CoAgAl3 (P3m1)

This crystal was built from NiCuAl3 (P3m1; itself made from Al3Ni2 by substitution) by replacing Cu by Ag, then replacing Ni by Co.

Method
The geometry is from PBE (420 eV cutoff) under symmetry constraints. Values from the machine-learned potential MACE-MPA-0 and r2SCAN follow a separate relaxation.

Computing times, on virtual CPUs of a shared Intel Xeon (Granite Rapids) server
Method | k-points | One run
PBE | 8×8×2 | 2.1 min on 1 CPU
r2SCAN | 8×8×2 | 1.8 min on 1 CPU
MACE-MPA-0 | n/a | under 1 s on 1 CPU
One run is the wall time to compute the 15-atom cell from scratch, at fixed geometry with those k-points, plus any analysis of its bands, orbitals and charges, which differs between methods.

The density of states is a broadened average over interpolated bands, and can be 20% or more from the value at the Fermi level itself. The properties listed below are for a state with no moment on Co.

Properties
Method | Formation energy (eV/atom) | Volume per atom (Å³) | Bulk modulus (GPa) | Density of states within 0.4 eV of E_F (states/eV per atom)
PBE | −0.248 | 15.75 | n/a | 0.39
MACE-MPA-0 | −0.235 | 15.65 | 108 | n/a
r2SCAN | −0.204 | 15.34 | n/a | 0.36

It has no band gap in PBE, and the states at the Fermi level are mainly Co d and Al p.

Stability
At 0 K, MACE-MPA-0 finds no imaginary vibration in a supercell of 60 atoms.

Structure
The crystal is trigonal (P3m1). Its primitive cell in POSCAR format:
CoAgAl3
1.0
2.0851 3.6116 0
-4.1703 0 0
0 0 15.6848
Al Co Ag
9 3 3
Direct
0 0 0.0009
0.6667 0.3333 0.2332
0.3333 0.6667 0.1382
0 0 0.3368
0.6667 0.3333 0.5364
0.3333 0.6667 0.4393
0 0 0.688
0.6667 0.3333 0.8631
0.3333 0.6667 0.7731
0.3333 0.6667 0.2875
0.6667 0.3333 0.3839
0.6667 0.3333 0.7104
0.6667 0.3333 0.0607
0.3333 0.6667 0.6074
0.3333 0.6667 0.9409